CsNiGeO4 (P63)

The starting structure is that of KAlSiO4 (P63), with Al replaced by Ni, K replaced by Cs, and Si replaced by Ge.

Method
VASP relaxed the atoms and the lattice in PBE+U, with PBE PAW potentials (O, Ni_pv, Ge_d, Cs_sv), a 520 eV cutoff, Gaussian smearing of 0.05 eV, U = 6.2 eV on Ni d and 4×3×3 k-points along the computed cell's own vectors. r2SCAN was run once at that geometry, with no U, from the same starting spins. The spins are collinear and spin–orbit coupling is left out, so no moment has an orbital part. An atom's moment is the part within a sphere round it, so the atoms' moments needn't add up to the cell's. In a test, such moments on V to Ni lay typically 0.2 to 0.4 μB from measured ordered moments. In a test, a search of spin orders like the one below ended with antiparallel spins for three in four known antiferromagnets, and with parallel ones for seven in eight ferromagnets.

Computing times, on virtual CPUs of a shared Intel Xeon server
Method | k-points | Work | Runs | Total CPU time
PBE+U (VASP) | 4×3×3 | 1 cell of 28 atoms, relaxed | 16 | 15 h
r2SCAN (VASP) | 4×3×3 | 1 cell of 28 atoms, fixed geometry | 1 | 3 h
A total includes any relaxation, mostly from another method's geometry, and further runs for band edges, spin states, other properties or references, whose cells and meshes can differ.

The PBE+U formation energy is against the pure elements, each relaxed by the same method but with no U on Ni. It includes the fitted corrections of Wang et al. (2021) that the Materials Project uses: −0.687 eV for each O and −2.541 eV for each Ni. In a test on known compounds, such values lay typically 0.05 eV per atom from measured enthalpies, and over 0.18 in one case of ten. It doesn't show whether the crystal is stable against other compounds.

Results
Net spin moment of the 28-atom cell: PBE+U gives 0.00 μB, r2SCAN gives 0.00 μB
Formation energy: PBE+U gives −1.648 eV/atom
Volume: PBE+U gives 18.07 Å³ per atom

In PBE+U the state given has antiparallel spins that cancel, and a gap at the computed k-points. Its spins started with sizes of 1 μB on Ni. The cell was doubled to hold this order. The crystal was first relaxed from a start with parallel spins, and two other patterns of signs were then tried at that geometry. The lower lay 11 meV per atom of Ni below the first state, so it was relaxed in its turn and is the one given. The first had parallel spins, with a net moment of 12.00 μB for this cell. An order that wasn't tried may lie lower. The relaxation kept the symmetry of the atoms and their starting spins. Any distortions of under 0.02 Å were then averaged out.

Structure
The crystal is hexagonal (P63). Its 28-atom cell in JSON:
{"lattice_angstrom": [[-5.5625, 0.0, 0.0], [0.0, 0.0, -9.441], [0.0, -9.6345, 0.0]], "species": ["O", "O", "O", "O", "O", "O", "O", "O", "O", "O", "O", "O", "O", "O", "O", "O", "Ni", "Ni", "Ni", "Ni", "Ge", "Ge", "Ge", "Ge", "Cs", "Cs", "Cs", "Cs"], "fractional": [[0.3129, 0.0103, 0.6945], [0.1147, 0.5103, 0.5037], [0.6982, 0.5103, 0.6908], [0.8018, 0.0103, 0.8092], [0.3853, 0.0103, 0.9963], [0.1871, 0.5103, 0.8055], [0.5, 0.2538, 0.8333], [0.0, 0.7538, 0.6667], [0.8129, 0.0103, 0.1945], [0.6147, 0.5103, 0.0037], [0.1982, 0.5103, 0.1908], [0.3018, 0.0103, 0.3092], [0.8853, 0.0103, 0.4963], [0.6871, 0.5103, 0.3055], [0.0, 0.2538, 0.3333], [0.5, 0.7538, 0.1667], [0.0, 0.9474, 0.6667], [0.5, 0.4474, 0.8333], [0.5, 0.9474, 0.1667], [0.0, 0.4474, 0.3333], [0.5, 0.0654, 0.8333], [0.0, 0.5654, 0.6667], [0.0, 0.0654, 0.3333], [0.5, 0.5654, 0.1667], [0.0, 0.2618, 0.0], [0.0, 0.7618, 0.0], [0.5, 0.2618, 0.5], [0.5, 0.7618, 0.5]]}

Spin moments in μB, in the same order of atoms:
PBE+U: 0.13 0.15 −0.15 0.15 −0.15 −0.13 −0.15 0.15 −0.13 −0.15 0.15 −0.15 0.15 0.13 0.15 −0.15 2.11 −2.11 −2.11 2.11 −0.01 0.01 0.01 −0.01 0.00 0.00 0.00 0.00
r2SCAN: 0.15 0.18 −0.18 0.18 −0.18 −0.15 −0.18 0.18 −0.15 −0.18 0.18 −0.18 0.18 0.15 0.18 −0.18 1.96 −1.96 −1.96 1.96 −0.01 0.01 0.01 −0.01 0.00 0.00 0.00 0.00